Relaxed structures: Pt4S2Se3Te3

In a sheet of Pt4S2Se3Te3, one Te atom in 6 (site 1 of 3) was replaced by Br, Sb or Bi. All runs used one cell of 24 atoms, in which the atoms and the in-plane lattice relaxed.

A sheet of Pt4S2Se3Te3, relaxed in r2SCAN+D3(BJ) (our DFT code):
24
Lattice="-3.77 6.514 0 -3.77 -6.514 0 0 0 21.0038" pbc="T T F"
Se -3.77 -4.322 6.405
Se -3.77 2.193 6.405
S -5.655 -1.113 6.548
S -1.885 -1.113 6.548
Pt -5.655 -3.237 7.717
Pt -1.885 -3.237 7.717
Pt -3.77 -0.027 7.683
Pt -3.77 6.487 7.683
Se -5.655 1.07 8.912
Se -1.885 1.07 8.912
Se -3.77 -2.168 9.003
Se -3.77 4.346 9.003
Te -3.77 -4.365 11.543
Te -3.77 2.149 11.543
S -5.655 -1.13 11.835
S -1.885 -1.13 11.835
Pt -5.655 -3.23 13.031
Pt -1.885 -3.23 13.031
Pt -3.77 -0.089 13.015
Pt -3.77 6.425 13.015
Te -5.655 1.063 14.417
Te -1.885 1.063 14.417
Te -3.77 -2.221 14.616
Te -3.77 4.293 14.616

A sheet of Pt4S2Se3Te3, relaxed in rVV10 (our DFT code):
24
Lattice="-3.847 6.6464 0 -3.847 -6.6464 0 0 0 21.0038" pbc="T T F"
Se -3.847 -4.402 6.38
Se -3.847 2.244 6.38
S -5.771 -1.132 6.534
S -1.924 -1.132 6.534
Pt -5.771 -3.294 7.721
Pt -1.924 -3.294 7.721
Pt -3.847 -0.024 7.687
Pt -3.847 6.622 7.687
Se -5.771 1.099 8.94
Se -1.924 1.099 8.94
Se -3.847 -2.208 9.042
Se -3.847 4.438 9.042
Te -3.847 -4.456 11.508
Te -3.847 2.19 11.508
S -5.771 -1.162 11.804
S -1.924 -1.162 11.804
Pt -5.771 -3.298 13.023
Pt -1.924 -3.298 13.023
Pt -3.847 -0.1 13.003
Pt -3.847 6.547 13.003
Te -5.771 1.079 14.439
Te -1.924 1.079 14.439
Te -3.847 -2.272 14.646
Te -3.847 4.375 14.646

A sheet of Pt4S2Se3Te3, relaxed in r2SCAN+D3(BJ)-ATM (our DFT code):
24
Lattice="-3.7707 6.5155 0 -3.7707 -6.5155 0 0 0 21.0038" pbc="T T F"
Se -3.771 -4.325 6.342
Se -3.771 2.19 6.342
S -5.656 -1.112 6.485
S -1.885 -1.112 6.485
Pt -3.771 -0.028 7.62
Pt -3.771 6.488 7.62
Pt -5.656 -3.238 7.651
Pt -1.885 -3.238 7.651
Se -3.771 -2.17 8.941
Se -5.656 1.071 8.852
Se -1.885 1.071 8.852
Se -3.771 4.346 8.941
Te -3.771 -4.365 11.601
Te -3.771 2.151 11.601
S -5.656 -1.13 11.897
S -1.885 -1.13 11.897
Pt -5.656 -3.231 13.096
Pt -1.885 -3.231 13.096
Pt -3.771 -0.088 13.081
Pt -3.771 6.428 13.081
Te -5.656 1.064 14.481
Te -1.885 1.064 14.481
Te -3.771 -2.221 14.677
Te -3.771 4.295 14.677

A sheet of Pt4S2Se3Te3, relaxed in rev-vdW-DF2 (CP2K):
24
Lattice="-3.8118 6.5881 0 -3.8118 -6.5881 0 0 0 21.0038" pbc="T T F"
Se -3.812 -4.362 6.412
Se -3.812 2.227 6.412
S -5.718 -1.122 6.567
S -1.906 -1.122 6.567
Pt -5.718 -3.263 7.743
Pt -1.906 -3.263 7.743
Pt -3.812 -0.025 7.704
Pt -3.812 6.563 7.704
Se -5.718 1.09 8.95
Se -1.906 1.09 8.95
Se -3.812 -2.187 9.052
Se -3.812 4.401 9.052
Te -3.812 -4.418 11.484
Te -3.812 2.17 11.484
S -5.718 -1.153 11.797
S -1.906 -1.153 11.797
Pt -5.718 -3.259 12.995
Pt -1.906 -3.259 12.995
Pt -3.812 -0.111 12.968
Pt -3.812 6.477 12.968
Te -5.718 1.069 14.423
Te -1.906 1.069 14.423
Te -3.812 -2.252 14.632
Te -3.812 4.337 14.632

Br substituting for Te (site 1 of 3) in a sheet of Pt4S2Se3Te3, 1 in 6, relaxed in r2SCAN+D3(BJ) (our DFT code):
24
Lattice="-3.732 6.4747 0 -3.732 -6.4747 0 0 0 21.0038" pbc="T T F"
Se -3.732 -4.291 6.3
Se -3.732 2.19 6.289
S -5.602 -1.094 6.435
S -1.862 -1.094 6.435
Pt -5.598 -3.205 7.618
Pt -1.866 -3.205 7.618
Pt -3.732 -0.015 7.573
Pt -3.732 6.458 7.59
Se -5.59 1.077 8.834
Se -1.874 1.077 8.834
Se -3.732 -2.129 8.918
Se -3.732 4.332 8.922
Br -3.732 -4.329 11.586
Te -3.732 2.132 11.617
S -5.603 -1.14 11.912
S -1.861 -1.14 11.912
Pt -5.617 -3.197 13.144
Pt -1.847 -3.197 13.144
Pt -3.732 -0.099 13.101
Pt -3.732 6.308 13.134
Te -5.601 1.044 14.553
Te -1.863 1.044 14.553
Te -3.732 4.212 14.665
Te -3.732 -2.189 14.769

Br substituting for Te (site 1 of 3) in a sheet of Pt4S2Se3Te3, 1 in 6, relaxed in rVV10 (our DFT code):
24
Lattice="-3.8127 6.6142 0 -3.8127 -6.6142 0 0 0 21.0038" pbc="T T F"
Se -3.813 -4.382 6.324
Se -3.813 2.241 6.308
S -5.725 -1.123 6.466
S -1.901 -1.123 6.466
Pt -3.813 -0.018 7.614
Pt -3.813 6.594 7.638
Pt -5.719 -3.273 7.668
Pt -1.906 -3.273 7.668
Se -5.706 1.096 8.899
Se -1.919 1.096 8.899
Se -3.813 -2.172 8.996
Se -3.813 4.423 8.999
Br -3.813 -4.425 11.514
Te -3.813 2.18 11.542
S -5.726 -1.166 11.842
S -1.9 -1.166 11.842
Pt -3.813 -0.104 13.046
Pt -5.743 -3.261 13.094
Pt -1.883 -3.261 13.094
Pt -3.813 6.446 13.08
Te -5.719 1.068 14.524
Te -1.906 1.068 14.524
Te -3.813 4.311 14.653
Te -3.813 -2.236 14.752

Br substituting for Te (site 1 of 3) in a sheet of Pt4S2Se3Te3, 1 in 6, relaxed in r2SCAN+D3(BJ)-ATM (our DFT code):
24
Lattice="-3.7342 6.4781 0 -3.7342 -6.4781 0 0 0 21.0038" pbc="T T F"
Se -3.734 2.193 6.245
Se -3.734 -4.29 6.255
S -5.605 -1.089 6.392
S -1.864 -1.089 6.392
Pt -3.734 -0.011 7.531
Pt -3.734 6.465 7.546
Pt -5.602 -3.203 7.571
Pt -1.867 -3.203 7.571
Se -5.594 1.083 8.792
Se -1.875 1.083 8.792
Se -3.734 -2.13 8.875
Se -3.734 4.336 8.878
Br -3.734 -4.334 11.623
Te -3.734 2.129 11.659
S -5.607 -1.145 11.958
S -1.862 -1.145 11.958
Pt -3.734 -0.103 13.147
Pt -1.846 -3.202 13.189
Pt -1.888 3.276 13.189
Pt -3.734 6.309 13.179
Te -5.603 1.04 14.596
Te -1.865 1.04 14.596
Te -3.734 4.214 14.709
Te -3.734 -2.196 14.811

Br substituting for Te (site 1 of 3) in a sheet of Pt4S2Se3Te3, 1 in 6, relaxed in rev-vdW-DF2 (CP2K):
24
Lattice="-3.7767 6.5545 0 -3.7767 -6.5545 0 0 0 21.0038" pbc="T T F"
Se -3.777 -4.344 6.326
Se -3.777 2.215 6.315
S -5.668 -1.115 6.473
S -1.885 -1.115 6.473
Pt -3.777 -0.023 7.611
Pt -3.777 6.53 7.627
Pt -5.665 -3.245 7.661
Pt -1.888 -3.245 7.661
Se -5.657 1.085 8.885
Se -1.897 1.085 8.885
Se -3.777 -2.158 8.981
Se -3.777 4.382 8.983
Te -3.777 2.161 11.541
Br -3.777 -4.382 11.556
S -5.667 -1.153 11.856
S -1.887 -1.153 11.856
Pt -3.777 -0.11 13.04
Pt -5.677 -3.227 13.088
Pt -1.876 -3.227 13.088
Pt -3.777 6.394 13.063
Te -5.665 1.06 14.531
Te -1.888 1.06 14.531
Te -3.777 4.279 14.658
Te -3.777 -2.212 14.761

Sb substituting for Te (site 1 of 3) in a sheet of Pt4S2Se3Te3, 1 in 6, relaxed in r2SCAN+D3(BJ) (our DFT code):
24
Lattice="-3.755 6.5247 0 -3.755 -6.5247 0 0 0 21.0038" pbc="T T F"
Se -3.755 -4.34 6.518
Se -3.755 2.178 6.53
S -5.624 -1.123 6.679
S -1.886 -1.123 6.679
Pt -5.631 -3.252 7.839
Pt -1.879 -3.252 7.839
Pt -3.755 -0.038 7.829
Pt -3.755 6.488 7.804
Se -5.653 1.078 9.047
Se -1.857 1.078 9.047
Se -3.755 -2.203 9.14
Se -3.755 4.346 9.117
Sb -3.755 -4.375 11.449
Te -3.755 2.155 11.424
S -5.633 -1.131 11.693
S -1.877 -1.131 11.693
Pt -5.651 -3.207 12.879
Pt -1.859 -3.207 12.879
Pt -3.755 -0.086 12.869
Pt -3.755 6.417 12.853
Te -5.655 1.091 14.256
Te -1.855 1.091 14.256
Te -3.755 -2.233 14.455
Te -3.755 4.324 14.675

Sb substituting for Te (site 1 of 3) in a sheet of Pt4S2Se3Te3, 1 in 6, relaxed in rVV10 (our DFT code):
24
Lattice="-3.8236 6.6519 0 -3.8236 -6.6519 0 0 0 21.0038" pbc="T T F"
Se -3.824 -4.424 6.419
Se -3.824 2.223 6.429
S -5.728 -1.148 6.588
S -1.92 -1.148 6.588
Pt -3.824 6.612 7.733
Pt -5.734 -3.313 7.77
Pt -1.913 -3.313 7.77
Pt -3.824 -0.041 7.756
Se -5.753 1.096 9.002
Se -1.894 1.096 9.002
Se -3.824 -2.242 9.108
Se -3.824 4.431 9.088
Sb -3.824 -4.461 11.476
Te -3.824 2.197 11.453
S -5.737 -1.157 11.734
S -1.91 -1.157 11.734
Pt -5.754 -3.268 12.946
Pt -1.893 -3.268 12.946
Pt -3.824 -0.089 12.935
Pt -3.824 6.541 12.917
Te -5.759 1.114 14.354
Te -1.888 1.114 14.354
Te -3.824 -2.273 14.56
Te -3.824 4.414 14.79

Sb substituting for Te (site 1 of 3) in a sheet of Pt4S2Se3Te3, 1 in 6, relaxed in r2SCAN+D3(BJ)-ATM (our DFT code):
24
Lattice="-3.759 6.5326 0 -3.759 -6.5326 0 0 0 21.0038" pbc="T T F"
Se -3.759 -4.346 6.507
Se -3.759 2.18 6.518
S -5.63 -1.125 6.669
S -1.888 -1.125 6.669
Pt -5.637 -3.256 7.827
Pt -1.881 -3.256 7.827
Pt -3.759 -0.039 7.817
Pt -3.759 6.495 7.792
Se -5.658 1.078 9.034
Se -1.86 1.078 9.034
Se -3.759 -2.206 9.128
Se -3.759 4.35 9.105
Te -3.759 2.159 11.435
Sb -3.759 -4.379 11.459
S -5.64 -1.132 11.708
S -1.878 -1.132 11.708
Pt -5.657 -3.211 12.891
Pt -1.861 -3.211 12.891
Pt -3.759 -0.085 12.882
Pt -3.759 6.426 12.866
Te -5.661 1.093 14.267
Te -1.857 1.093 14.267
Te -3.759 -2.235 14.465
Te -3.759 4.33 14.684

Sb substituting for Te (site 1 of 3) in a sheet of Pt4S2Se3Te3, 1 in 6, relaxed in rev-vdW-DF2 (CP2K):
24
Lattice="-3.7883 6.5863 0 -3.7883 -6.5863 0 0 0 21.0038" pbc="T T F"
Se -3.788 -4.376 6.433
Se -3.788 2.204 6.443
S -5.675 -1.134 6.6
S -1.901 -1.134 6.6
Pt -3.788 6.548 7.73
Pt -5.681 -3.276 7.773
Pt -1.895 -3.276 7.773
Pt -3.788 -0.039 7.754
Se -5.7 1.087 8.994
Se -1.877 1.087 8.994
Se -3.788 -2.214 9.099
Se -3.788 4.392 9.081
Te -3.788 2.17 11.44
Sb -3.788 -4.417 11.477
S -5.682 -1.146 11.74
S -1.894 -1.146 11.74
Pt -5.706 -3.227 12.94
Pt -1.871 -3.227 12.94
Pt -3.788 -0.101 12.921
Pt -3.788 6.458 12.905
Te -5.705 1.097 14.36
Te -1.872 1.097 14.36
Te -3.788 -2.254 14.567
Te -3.788 4.368 14.788

Bi substituting for Te (site 1 of 3) in a sheet of Pt4S2Se3Te3, 1 in 6, relaxed in r2SCAN+D3(BJ) (our DFT code):
24
Lattice="-3.7413 6.5316 0 -3.7413 -6.5316 0 0 0 21.0038" pbc="T T F"
Se -3.741 -4.352 6.435
Se -3.741 2.175 6.447
S -5.605 -1.135 6.595
S -1.878 -1.135 6.595
Pt -3.741 -0.044 7.744
Pt -3.741 6.486 7.722
Pt -5.612 -3.261 7.76
Pt -1.871 -3.261 7.76
Se -5.627 1.071 8.966
Se -1.855 1.071 8.966
Se -3.741 -2.2 9.062
Se -3.741 4.346 9.052
Bi -3.741 -4.382 11.421
Te -3.741 2.154 11.486
S -5.619 -1.131 11.777
S -1.863 -1.131 11.777
Pt -3.741 -0.083 12.949
Pt -5.565 3.339 12.973
Pt -1.918 3.339 12.973
Pt -3.741 6.409 12.951
Te -5.635 1.105 14.339
Te -1.848 1.105 14.339
Te -3.741 -2.228 14.53
Te -3.741 4.35 14.831

Bi substituting for Te (site 1 of 3) in a sheet of Pt4S2Se3Te3, 1 in 6, relaxed in rVV10 (our DFT code):
24
Lattice="-3.8137 6.6577 0 -3.8137 -6.6577 0 0 0 21.0038" pbc="T T F"
Se -3.814 -4.43 6.355
Se -3.814 2.225 6.365
S -5.714 -1.153 6.524
S -1.913 -1.153 6.524
Pt -5.721 -3.316 7.709
Pt -1.907 -3.316 7.709
Pt -3.814 -0.042 7.689
Pt -3.814 6.614 7.67
Se -5.735 1.096 8.939
Se -1.893 1.096 8.939
Se -3.814 -2.236 9.047
Se -3.814 4.435 9.039
Bi -3.814 -4.472 11.426
Te -3.814 2.193 11.5
S -5.729 -1.161 11.801
S -1.898 -1.161 11.801
Pt -3.814 -0.09 12.997
Pt -5.674 3.4 13.023
Pt -1.953 3.4 13.023
Pt -3.814 6.527 12.998
Te -5.744 1.12 14.419
Te -1.883 1.12 14.419
Te -3.814 -2.274 14.617
Te -3.814 4.43 14.921

Bi substituting for Te (site 1 of 3) in a sheet of Pt4S2Se3Te3, 1 in 6, relaxed in r2SCAN+D3(BJ)-ATM (our DFT code):
24
Lattice="-3.7446 6.5382 0 -3.7446 -6.5382 0 0 0 21.0038" pbc="T T F"
Se -3.745 -4.357 6.417
Se -3.745 2.177 6.429
S -5.61 -1.135 6.577
S -1.88 -1.135 6.577
Pt -5.617 -3.264 7.741
Pt -1.873 -3.264 7.741
Pt -3.745 -0.044 7.726
Pt -3.745 6.493 7.703
Se -5.632 1.072 8.948
Se -1.857 1.072 8.948
Se -3.745 -2.203 9.044
Se -3.745 4.351 9.033
Bi -3.745 -4.387 11.434
Te -3.745 2.156 11.503
S -5.624 -1.133 11.798
S -1.865 -1.133 11.798
Pt -3.745 -0.082 12.969
Pt -5.571 3.342 12.992
Pt -1.919 3.342 12.992
Pt -3.745 6.417 12.971
Te -5.64 1.106 14.358
Te -1.849 1.106 14.358
Te -3.745 -2.23 14.547
Te -3.745 4.354 14.846

Bi substituting for Te (site 1 of 3) in a sheet of Pt4S2Se3Te3, 1 in 6, relaxed in rev-vdW-DF2 (CP2K):
24
Lattice="-3.7787 6.5877 0 -3.7787 -6.5877 0 0 0 21.0038" pbc="T T F"
Se -3.779 -4.38 6.364
Se -3.779 2.203 6.376
S -5.662 -1.14 6.531
S -1.895 -1.14 6.531
Pt -5.668 -3.278 7.709
Pt -1.89 -3.278 7.709
Pt -3.779 -0.042 7.684
Pt -3.779 6.545 7.663
Se -5.683 1.084 8.928
Se -1.874 1.084 8.928
Se -3.779 -2.21 9.035
Se -3.779 4.391 9.029
Bi -3.779 -4.42 11.443
Te -3.779 2.165 11.484
S -5.675 -1.147 11.807
S -1.883 -1.147 11.807
Pt -3.779 -0.102 12.984
Pt -5.611 3.377 13.019
Pt -1.946 3.377 13.019
Pt -3.779 6.439 12.986
Te -5.69 1.104 14.428
Te -1.868 1.104 14.428
Te -3.779 -2.255 14.625
Te -3.779 4.382 14.934
